Computed properties of CaYB2S6 (R-3)

This crystal was derived from CaYB2O6 (R-3) by replacing O by S.

Method
Structure relaxed by r2SCAN in the program VASP. Relaxed separately: PBEsol (VASP), the machine-learned potential SevenNet-0 and OFR2 (VASP).

Computing times, on virtual CPUs of a shared Intel Xeon server
Method | k-points | One run
r2SCAN (VASP) | 6×6×6 | not given
r2SCAN (GPAW) | 6×6×6 | 14 min on 8 CPUs
PBEsol (VASP) | 6×6×6 | not given
rSCAN (VASP) | 6×6×6 | not given
OFR2 (VASP) | 6×6×6 | not given
SevenNet-0 | n/a | under 1 s on 1 CPU
One run is the wall time to compute the 10-atom cell from scratch, at fixed geometry with those k-points, plus any analysis of its bands, orbitals and charges, which differs between methods.

The formation energy's elemental references include the S8 molecule. OFR2 is an orbital-free form of r2SCAN, made for metals, which takes the density's Laplacian in place of the kinetic energy density. The density of states is a broadened average over interpolated bands, and can be 20% or more from the value at the Fermi level itself. The k-mesh alone can make changes of about 3% in the density of states, so its trend here is hardly resolved. A review of the runs doubts the density of states, as the average over energy may be far from the value at the Fermi level itself, and can even change the other way.

Properties
Formation energy (eV/atom): r2SCAN gives −1.200, PBEsol gives −1.014, SevenNet-0 gives −1.069, OFR2 gives −1.122
Volume per atom (Å³): r2SCAN gives 22.81, PBEsol gives 22.21, SevenNet-0 gives 22.99, OFR2 gives 22.22
Bulk modulus (GPa): SevenNet-0 gives 44
Density of states at E_F (states/eV per atom): r2SCAN gives 0.70, PBEsol gives 0.68, OFR2 gives 0.71

It has no band gap in r2SCAN, and the states at the Fermi level are mainly S p. The hybrid HSE06 in the program VASP has no result, as it failed a test of convergence.

Stability
At 0 K, SevenNet-0 finds no imaginary vibration in a supercell of 80 atoms.

Structure
Trigonal, R-3 (No. 148, hexagonal axes), with a = 6.159 Å, c = 20.835 Å
B 6c (0, 0, 0.2460)
S 18f (0.0043, 0.2955, 0.2474)
Ca 3a (0, 0, 0)
Y 3b (0, 0, 1/2)